Sc2GeSnO6 (R3)

This crystal was modelled from Sc2PbSnO6 (R3; itself made from BiFeO3 by substitution) by replacing Pb by Ge.

PBE: plane-wave DFT (VASP), gave the structure
MACE-MPA-0: machine-learned potential, relaxed for itself
r2SCAN: meta-GGA DFT (VASP), at the PBE geometry

Computing times, on virtual CPUs of a shared server
Method | k-points | Work | Runs | Total CPU time
PBE (VASP) | 6×6×6 | 5 cells of 10 atoms, relaxed | 45 | 69 min
r2SCAN (VASP) | 6×6×6 | 5 cells of 10 atoms, fixed geometry | 18 | 2 h
MACE-MPA-0 | n/a | 5 cells of 10 atoms, relaxed, some with phonons and elastic constants | 246 | 5.2 min
This crystal was computed as one of a series. A total includes any relaxation, mostly from another method's geometry, and further runs for band edges, spin states, other properties or references, whose cells and meshes can differ.

Property | Method and value
Band gap (eV) | PBE gives 2.13, r2SCAN gives 2.45
Formation energy (eV/atom) | PBE gives −2.369, MACE-MPA-0 gives −2.503
Volume per atom (Å³) | PBE gives 12.81, MACE-MPA-0 gives 12.83
Harmonic-mean electron mass (m_e) | PBE gives 0.844, r2SCAN gives 0.827
Harmonic-mean hole mass (m_e) | PBE gives 2.24, r2SCAN gives 2.26

In PBE the gap is indirect; the valence edge is mainly O p and Ge s; the conduction edge is mainly Sc d, O p and Sn s.

At 0 K, MACE-MPA-0 finds a vibration that is very soft or unstable.

The crystal is trigonal (R3). Its primitive cell in POSCAR format:
Sc2GeSnO6
1.0
2.7372 1.5803 4.9369
-2.7372 1.5803 4.9369
0 -3.1606 4.9369
O Sc Sn Ge
6 2 1 1
Direct
0.1173 0.8017 0.4478
0.8017 0.4478 0.1173
0.4478 0.1173 0.8017
0.58 0.9193 0.3427
0.9193 0.3427 0.58
0.3427 0.58 0.9193
0.2131 0.2131 0.2131
0.7227 0.7227 0.7227
0.5151 0.5151 0.5151
0.9941 0.9941 0.9941

Sc has 6 O at 2.08 to 2.26 Å; Sn has 6 O at 2.07 to 2.16 Å; Ge has 6 O at 2.20 to 2.59 Å.